Relaxed structures: TiWTaC3

In TiWTaC3, every W atom was replaced by Si, V or Nb. Each began in the structure of TiWTaC3, and the atoms and the lattice relaxed within its symmetry.

TiWTaC3 (Imm2), relaxed in r2SCAN:
{"group": "Imm2", "cell": {"a": 3.096, "b": 4.378, "c": 9.295}, "sites": [["C", "2b", 0, 0.5, 0.0029], ["C", "2b", 0, 0.5, 0.331], ["C", "2b", 0, 0.5, 0.6658], ["Ta", "2a", 0, 0, 0.3324], ["Ti", "2a", 0, 0, 0.6663], ["W", "2a", 0, 0, 0.0017]]}

TiSiTaC3 (Imm2), relaxed in r2SCAN:
{"group": "Imm2", "cell": {"a": 3.007, "b": 4.391, "c": 9.064}, "sites": [["C", "2b", 0, 0.5, 0.0023], ["C", "2b", 0, 0.5, 0.3477], ["C", "2b", 0, 0.5, 0.6509], ["Si", "2a", 0, 0, 0.0014], ["Ta", "2a", 0, 0, 0.3327], ["Ti", "2a", 0, 0, 0.6649]]}
